Relaxed structures: CoNiSi4

Films of CoNiSi4 with (11-20) faces were cut to different thicknesses. Each has the bulk's composition, and bare surfaces. Indices refer to the conventional cell of the ordered crystal (R-3m). On the cubic axes of the simpler crystal in which Co and Ni aren't told apart, (11-20) is of the type {110}. The in-plane lattice was held at the bulk's, and all atoms relaxed.

The (11-20) surface of CoNiSi4 (R-3m), 3.8 Å film, relaxed in PBE (VASP):
12
Lattice="6.5954 0 0 -2.1943 6.213 0 0 0 14.9021" pbc="T T F"
Co 3.298 0 6.439
Ni -1.097 3.107 6.399
Si 5.536 0.718 6.576
Si 3.232 2.345 6.572
Si 1.169 3.868 6.572
Si -1.135 5.495 6.576
Si 2.266 0.761 8.33
Si -0.038 2.389 8.326
Si 4.439 3.824 8.326
Si 2.135 5.452 8.33
Ni 0 0 8.503
Co 2.201 3.107 8.463

The (11-20) surface of CoNiSi4 (R-3m), 5.7 Å film, relaxed in PBE (VASP):
18
Lattice="6.5954 0 0 -2.1943 6.213 0 0 0 16.8042" pbc="T T F"
Co 3.298 0 6.516
Si 5.514 0.732 6.464
Si 3.262 2.325 6.511
Ni -1.097 3.107 6.525
Si 1.14 3.888 6.511
Si -1.113 5.481 6.464
Ni 0 0 8.402
Si 2.235 0.763 8.402
Si 0.022 2.325 8.402
Co 2.201 3.107 8.402
Si 4.379 3.888 8.402
Si 2.166 5.45 8.402
Co 3.298 0 10.289
Si 5.514 0.732 10.34
Si 3.262 2.325 10.293
Ni -1.097 3.107 10.279
Si 1.14 3.888 10.293
Si -1.113 5.481 10.34
